Relaxed structures: Ga4Al2N5P

In Ga4Al2N5P, one N atom in 10 (site 3 of 3) was replaced by C, O or As. All runs used one cell of 24 atoms, in which the atoms and the lattice relaxed.

Ga4Al2N5P (R3), relaxed in r2SCAN (VASP):
{"group": "R3", "cell": {"a": 5.666, "c": 15.961}, "sites": [["Al", "3a", 0, 0, 0.0035], ["Al", "3a", 0, 0, 0.6613], ["Ga", "3a", 0, 0, 0.3227], ["Ga", "9b", 0.0069, 0.3779, 0.5033], ["N", "3a", 0, 0, 0.1255], ["N", "3a", 0, 0, 0.7842], ["N", "9b", 0.0163, 0.3451, 0.627], ["P", "3a", 0, 0, 0.4616]]}

C substituting for N (site 3 of 3) in Ga4Al2N5P (R3), 1 in 10, spin-polarized, relaxed in r2SCAN (VASP):
24
Lattice="-5.6588 0 0 2.8294 4.9007 0 2.8294 1.6336 -10.7498" pbc="T T T"
Al 2.829 4.901 -10.689
Ga 0 3.267 -10.614
N -1.005 1.608 -10.131
N 1.94 3.227 -10.131
N -0.935 4.967 -10.131
Ga -1.1 1.828 -8.164
Ga 1.797 3.034 -8.164
Ga -0.696 4.94 -8.164
N 0 3.267 -7.408
P 2.829 4.901 -7.422
C -2.829 1.634 -7.246
Al 0 3.267 -5.421
Al -2.829 1.634 -5.23
Ga 2.829 4.901 -5.184
N -0.902 1.71 -4.703
N 1.8 3.264 -4.703
N -0.897 4.827 -4.703
Ga -0.698 1.665 -2.733
Ga 1.736 3.464 -2.733
Ga -1.038 4.672 -2.733
P -2.829 1.634 -2.082
N 2.829 4.901 -2
N 0 3.267 -1.889
Al 2.829 4.901 -0.058

C substituting for N (site 3 of 3) in Ga4Al2N5P (R3), 1 in 10, spin-polarized, relaxed in PBEsol (VASP):
24
Lattice="-5.6531 0 0 2.8265 4.8957 0 2.8265 1.6319 -10.7345" pbc="T T T"
Al 2.827 4.896 -10.664
Ga 0 3.264 -10.601
N -1.001 1.614 -10.113
N 1.93 3.222 -10.113
N -0.928 4.956 -10.113
Ga -1.105 1.833 -8.152
Ga 1.792 3.022 -8.152
Ga -0.686 4.936 -8.152
N 0 3.264 -7.403
P 2.827 4.896 -7.419
C -2.827 1.632 -7.232
Al 0 3.264 -5.419
Al -2.827 1.632 -5.213
Ga 2.827 4.896 -5.18
N -0.895 1.703 -4.693
N 1.799 3.269 -4.693
N -0.904 4.819 -4.693
Ga -0.688 1.664 -2.731
Ga 1.729 3.467 -2.731
Ga -1.041 4.66 -2.731
P -2.827 1.632 -2.089
N 2.827 4.896 -2.002
N 0 3.264 -1.885
Al 2.827 4.896 -0.06

O substituting for N (site 3 of 3) in Ga4Al2N5P (R3), 1 in 10, spin-polarized, relaxed in r2SCAN (VASP):
24
Lattice="-5.6332 0 0 2.8166 4.8785 0 2.8166 1.6262 -10.8011" pbc="T T T"
Al 2.817 4.878 -10.768
Ga 0 3.252 -10.689
N -0.99 1.602 -10.216
N 1.924 3.221 -10.216
N -0.935 4.935 -10.216
Ga -1.127 1.812 -8.219
Ga 1.811 2.996 -8.219
Ga -0.684 4.949 -8.219
N 0 3.252 -7.454
P 2.817 4.878 -7.491
O -2.817 1.626 -6.98
Al 0 3.252 -5.465
Ga 2.817 4.878 -5.251
Al -2.817 1.626 -5.143
N -0.896 1.701 -4.733
N 1.792 3.252 -4.733
N -0.895 4.804 -4.733
Ga -0.685 1.653 -2.756
Ga 1.727 3.458 -2.756
Ga -1.042 4.645 -2.756
P -2.817 1.626 -2.115
N 2.817 4.878 -2.013
N 0 3.252 -1.918
Al 2.817 4.878 -0.054

O substituting for N (site 3 of 3) in Ga4Al2N5P (R3), 1 in 10, spin-polarized, relaxed in PBEsol (VASP):
24
Lattice="-5.6371 0 0 2.8185 4.8819 0 2.8185 1.6273 -10.7719" pbc="T T T"
Ga 0 3.255 -10.659
Al 2.819 4.882 -10.724
N -0.992 1.61 -10.179
N 1.92 3.218 -10.179
N -0.928 4.936 -10.179
Ga -1.116 1.821 -8.194
Ga 1.8 3.005 -8.194
Ga -0.684 4.938 -8.194
P 2.819 4.882 -7.475
N 0 3.255 -7.433
O -2.819 1.627 -6.995
Al 0 3.255 -5.453
Ga 2.819 4.882 -5.234
Al -2.819 1.627 -5.126
N -0.893 1.697 -4.72
N 1.795 3.26 -4.72
N -0.902 4.806 -4.72
Ga -0.678 1.656 -2.75
Ga 1.724 3.467 -2.75
Ga -1.046 4.641 -2.75
P -2.819 1.627 -2.117
N 2.819 4.882 -2.013
N 0 3.255 -1.911
Al 2.819 4.882 -0.057

As substituting for N (site 3 of 3) in Ga4Al2N5P (R3), 1 in 10, relaxed in r2SCAN (VASP):
24
Lattice="-5.7761 0 0 2.8881 5.0023 0 2.8881 1.6674 -10.8866" pbc="T T T"
Al 2.888 5.002 -10.874
Ga 0 3.335 -10.848
N -0.987 1.65 -10.342
N 1.953 3.322 -10.342
N -0.965 5.032 -10.342
Ga -0.876 1.847 -8.362
Ga 1.726 3.32 -8.362
Ga -0.85 4.837 -8.362
N 0 3.335 -7.512
P 2.888 5.002 -7.534
As -2.888 1.667 -7.289
Al 0 3.335 -5.488
Ga 2.888 5.002 -5.265
Al -2.888 1.667 -4.896
N -0.871 1.738 -4.699
N 1.818 3.379 -4.699
N -0.947 4.888 -4.699
Ga -0.662 1.69 -2.735
Ga 1.756 3.584 -2.735
Ga -1.094 4.731 -2.735
P -2.888 1.667 -2.208
N 2.888 5.002 -1.979
N 0 3.335 -1.921
Al 2.888 5.002 -0.022

As substituting for N (site 3 of 3) in Ga4Al2N5P (R3), 1 in 10, relaxed in PBEsol (VASP):
24
Lattice="-5.7684 0 0 2.8842 4.9956 0 2.8842 1.6652 -10.8754" pbc="T T T"
Al 2.884 4.996 -10.853
Ga 0 3.33 -10.84
N -0.984 1.656 -10.332
N 1.942 3.316 -10.332
N -0.959 5.02 -10.332
Ga -0.878 1.849 -8.359
Ga 1.722 3.311 -8.359
Ga -0.844 4.832 -8.359
N 0 3.33 -7.515
P 2.884 4.996 -7.531
As -2.884 1.665 -7.264
Al 0 3.33 -5.492
Ga 2.884 4.996 -5.26
Al -2.884 1.665 -4.865
N -0.863 1.732 -4.692
N 1.816 3.382 -4.692
N -0.953 4.877 -4.692
Ga -0.649 1.688 -2.733
Ga 1.747 3.59 -2.733
Ga -1.098 4.713 -2.733
P -2.884 1.665 -2.215
N 2.884 4.996 -1.979
N 0 3.33 -1.917
Al 2.884 4.996 -0.021
